Relaxed structures: Cs2Mn3S4

The amount of Fe in Cs2Mn3S4 was varied, by putting it in place of one Mn atom (site 1 of 2) in cells of 36 and 18 atoms. In each cell the atoms and the lattice relaxed.

Cs2Mn3S4 (Ibam), spin-polarized, not the ground state, relaxed in PBEsol (VASP):
{"group": "Ibam", "cell": {"a": 5.987, "b": 11.448, "c": 13.8}, "sites": [["Cs", "8j", 0.235, 0.1194, 0], ["Mn", "4b", 0, 0.5, 0.25], ["Mn", "8g", 0, 0.2253, 0.25], ["S", "16k", 0.2173, 0.3655, 0.1537]]}

Cs2Mn3S4 (Ibam), spin-polarized, not the ground state, relaxed in optB88-vdW (SIESTA):
{"group": "Ibam", "cell": {"a": 6.065, "b": 11.54, "c": 13.914}, "sites": [["Cs", "8j", 0.2335, 0.1189, 0], ["Mn", "4b", 0, 0.5, 0.25], ["Mn", "8g", 0, 0.2229, 0.25], ["S", "16k", 0.2163, 0.3653, 0.152]]}

Fe substituting for Mn (site 1 of 2) in Cs2Mn3S4 (Ibam), 16.7% Fe, spin-polarized, not the ground state, relaxed in PBEsol (VASP):
{"group": "I222", "cell": {"a": 5.887, "b": 11.131, "c": 13.861}, "sites": [["Cs", "8k", 0.2364, 0.1207, 0.7461], ["Fe", "2b", 0, 0.5, 0.5], ["Mn", "2d", 0, 0.5, 0], ["Mn", "4g", 0, 0.2192, 0], ["Mn", "4h", 0, 0.2428, 0.5], ["S", "8k", 0.22, 0.3762, 0.5953], ["S", "8k", 0.2207, 0.3617, 0.9061]]}

Fe substituting for Mn (site 1 of 2) in Cs2Mn3S4 (Ibam), 16.7% Fe, spin-polarized, not the ground state, relaxed in optB88-vdW (SIESTA):
{"group": "I222", "cell": {"a": 6.043, "b": 11.306, "c": 13.957}, "sites": [["Cs", "8k", 0.2341, 0.1203, 0.7457], ["Fe", "2b", 0, 0.5, 0.5], ["Mn", "2d", 0, 0.5, 0], ["Mn", "4g", 0, 0.2171, 0], ["Mn", "4h", 0, 0.236, 0.5], ["S", "8k", 0.2186, 0.3619, 0.904], ["S", "8k", 0.2192, 0.3752, 0.5985]]}
